Relaxed structures: Fe3Co2

Films of Fe3Co2 with (010) faces were cut to different thicknesses. Each has the bulk's composition, and bare surfaces. Indices refer to the conventional cell of the ordered crystal (Fmmm). On the cubic axes of the simpler crystal in which Fe and Co aren't told apart, (010) is of the type {110}. The in-plane lattice was held at the bulk's, and all atoms relaxed.

The (010) surface of Fe3Co2 (Fmmm), 4.0 Å film, spin-polarized, relaxed in PBEsol (Quantum ESPRESSO):
10
Lattice="9.9791 -0.0003 0 -0.3908 2.7655 0 0 0 14.985" pbc="T T F"
Fe 0 0 6.476
Fe 3.891 0.55 6.517
Fe 5.697 2.215 6.517
Co 7.843 1.108 6.583
Co 1.745 1.657 6.583
Co 1.941 0.274 8.402
Co 7.648 2.491 8.402
Fe 5.892 0.833 8.468
Fe -0.195 1.383 8.509
Fe 3.696 1.933 8.468

The (010) surface of Fe3Co2 (Fmmm), 6.0 Å film, spin-polarized, relaxed in PBEsol (Quantum ESPRESSO):
15
Lattice="9.9791 -0.0003 0 -0.3908 2.7655 0 0 0 16.9701" pbc="T T F"
Fe 0 0 6.478
Fe 3.887 0.549 6.489
Fe 5.701 2.216 6.489
Co 7.839 1.108 6.59
Co 1.749 1.658 6.59
Co 1.956 0.276 8.485
Fe 5.874 0.83 8.485
Fe -0.195 1.383 8.485
Fe 3.714 1.935 8.485
Co 7.632 2.489 8.485
Co 7.839 1.108 10.38
Co 1.749 1.658 10.38
Fe 0 0 10.492
Fe 3.887 0.549 10.481
Fe 5.701 2.216 10.481

The (010) surface of Fe3Co2 (Fmmm), 7.9 Å film, spin-polarized, relaxed in PBEsol (Quantum ESPRESSO):
20
Lattice="9.9791 -0.0003 0 -0.3908 2.7655 0 0 0 18.9551" pbc="T T F"
Fe 0 0 6.441
Fe 3.889 0.55 6.481
Fe 5.699 2.216 6.481
Co 7.839 1.108 6.595
Co 1.75 1.658 6.595
Co 1.952 0.276 8.475
Fe 5.876 0.83 8.473
Fe -0.195 1.383 8.477
Fe 3.713 1.935 8.473
Co 7.637 2.489 8.475
Fe 0 0 10.478
Fe 3.908 0.552 10.482
Co 7.832 1.107 10.48
Co 1.756 1.659 10.48
Fe 5.68 2.213 10.482
Co 1.945 0.275 12.36
Co 7.643 2.49 12.36
Fe 5.895 0.833 12.474
Fe -0.195 1.383 12.514
Fe 3.694 1.932 12.474
